Relaxed structures: ZrTaW2C4

Hydrostatic pressure was applied to ZrTaW2C4. The atoms and the lattice relaxed at each pressure.

ZrTaW2C4 (C2/m), relaxed in r2SCAN (VASP):
{"group": "C2/m", "cell": {"a": 10.431, "b": 3.149, "c": 5.521, "beta": 99.53}, "sites": [["C", "4i", 0.122, 0.5, 0.3768], ["C", "4i", 0.1355, 0, 0.8699], ["Ta", "2c", 0, 0, 0.5], ["W", "4i", 0.2499, 0.5, 0.7228], ["Zr", "2b", 0, 0.5, 0]]}

ZrTaW2C4 (C2/m), relaxed in PBEsol (Quantum ESPRESSO):
{"group": "C2/m", "cell": {"a": 10.358, "b": 3.132, "c": 5.475, "beta": 99.81}, "sites": [["C", "4i", 0.1228, 0.5, 0.3775], ["C", "4i", 0.1358, 0, 0.872], ["Ta", "2c", 0, 0, 0.5], ["W", "4i", 0.2494, 0, 0.2728], ["Zr", "2b", 0, 0.5, 0]]}

ZrTaW2C4 (C2/m), relaxed in optB88-vdW (SIESTA):
{"group": "C2/m", "cell": {"a": 10.478, "b": 3.165, "c": 5.541, "beta": 99.66}, "sites": [["C", "4i", 0.1222, 0.5, 0.3774], ["C", "4i", 0.1354, 0, 0.8708], ["Ta", "2c", 0, 0, 0.5], ["W", "4i", 0.2499, 0, 0.2748], ["Zr", "2b", 0, 0.5, 0]]}

ZrTaW2C4 (C2/m), at 1.5 GPa, relaxed in r2SCAN (VASP):
{"group": "C2/m", "cell": {"a": 10.415, "b": 3.145, "c": 5.511, "beta": 99.54}, "sites": [["C", "4i", 0.122, 0.5, 0.3768], ["C", "4i", 0.1355, 0, 0.8701], ["Ta", "2c", 0, 0, 0.5], ["W", "4i", 0.25, 0, 0.2768], ["Zr", "2b", 0, 0.5, 0]]}

ZrTaW2C4 (C2/m), at 1.5 GPa, relaxed in PBEsol (Quantum ESPRESSO):
{"group": "C2/m", "cell": {"a": 10.343, "b": 3.127, "c": 5.466, "beta": 99.82}, "sites": [["C", "4i", 0.1228, 0.5, 0.3775], ["C", "4i", 0.1357, 0, 0.8721], ["Ta", "2c", 0, 0, 0.5], ["W", "4i", 0.2493, 0, 0.2725], ["Zr", "2b", 0, 0.5, 0]]}

ZrTaW2C4 (C2/m), at 1.5 GPa, relaxed in optB88-vdW (SIESTA):
{"group": "C2/m", "cell": {"a": 10.462, "b": 3.16, "c": 5.532, "beta": 99.68}, "sites": [["C", "4i", 0.1222, 0.5, 0.3774], ["C", "4i", 0.1354, 0, 0.871], ["Ta", "2c", 0, 0, 0.5], ["W", "4i", 0.2498, 0, 0.2745], ["Zr", "2b", 0, 0.5, 0]]}

ZrTaW2C4 (C2/m), at 3 GPa, relaxed in r2SCAN (VASP):
{"group": "C2/m", "cell": {"a": 10.4, "b": 3.141, "c": 5.502, "beta": 99.56}, "sites": [["C", "4i", 0.1221, 0.5, 0.3768], ["C", "4i", 0.1355, 0, 0.8703], ["Ta", "2c", 0, 0, 0.5], ["W", "4i", 0.2499, 0, 0.2764], ["Zr", "2b", 0, 0.5, 0]]}

ZrTaW2C4 (C2/m), at 3 GPa, relaxed in PBEsol (Quantum ESPRESSO):
{"group": "C2/m", "cell": {"a": 10.329, "b": 3.123, "c": 5.458, "beta": 99.84}, "sites": [["C", "4i", 0.1228, 0.5, 0.3775], ["C", "4i", 0.1357, 0, 0.8722], ["Ta", "2c", 0, 0, 0.5], ["W", "4i", 0.2492, 0, 0.2722], ["Zr", "2b", 0, 0.5, 0]]}

ZrTaW2C4 (C2/m), at 3 GPa, relaxed in optB88-vdW (SIESTA):
{"group": "C2/m", "cell": {"a": 10.446, "b": 3.156, "c": 5.523, "beta": 99.7}, "sites": [["C", "4i", 0.1223, 0.5, 0.3773], ["C", "4i", 0.1354, 0, 0.8711], ["Ta", "2c", 0, 0, 0.5], ["W", "4i", 0.2498, 0, 0.2742], ["Zr", "2b", 0, 0.5, 0]]}

ZrTaW2C4 (C2/m), at 4.5 GPa, relaxed in r2SCAN (VASP):
{"group": "C2/m", "cell": {"a": 10.385, "b": 3.136, "c": 5.493, "beta": 99.59}, "sites": [["C", "4i", 0.1221, 0.5, 0.3768], ["C", "4i", 0.1355, 0, 0.8705], ["Ta", "2c", 0, 0, 0.5], ["W", "4i", 0.2498, 0, 0.2761], ["Zr", "2b", 0, 0.5, 0]]}

ZrTaW2C4 (C2/m), at 4.5 GPa, relaxed in PBEsol (Quantum ESPRESSO):
{"group": "C2/m", "cell": {"a": 10.314, "b": 3.119, "c": 5.449, "beta": 99.85}, "sites": [["C", "4i", 0.1229, 0.5, 0.3775], ["C", "4i", 0.1357, 0, 0.8723], ["Ta", "2c", 0, 0, 0.5], ["W", "4i", 0.2492, 0, 0.2719], ["Zr", "2b", 0, 0.5, 0]]}

ZrTaW2C4 (C2/m), at 4.5 GPa, relaxed in optB88-vdW (SIESTA):
{"group": "C2/m", "cell": {"a": 10.43, "b": 3.151, "c": 5.513, "beta": 99.71}, "sites": [["C", "4i", 0.1223, 0.5, 0.3773], ["C", "4i", 0.1354, 0, 0.8713], ["Ta", "2c", 0, 0, 0.5], ["W", "4i", 0.2497, 0, 0.2738], ["Zr", "2b", 0, 0.5, 0]]}
